Relaxed structures: Nb4VN5

In Nb4VN5, every V atom was replaced by Cr or Ta. Each began in the structure of Nb4VN5, and the atoms and the lattice relaxed within its symmetry.

Nb4TaN5 (R-3m), unstable to distortion according to a learned potential, relaxed in LDA (VASP):
{"group": "R-3m", "cell": {"a": 3.083, "c": 37.716}, "sites": [["N", "3a", 0, 0, 0], ["N", "6c", 0, 0, 0.1991], ["N", "6c", 0, 0, 0.3999], ["Nb", "6c", 0, 0, 0.1], ["Nb", "6c", 0, 0, 0.3003], ["Ta", "3b", 0, 0, 0.5]]}
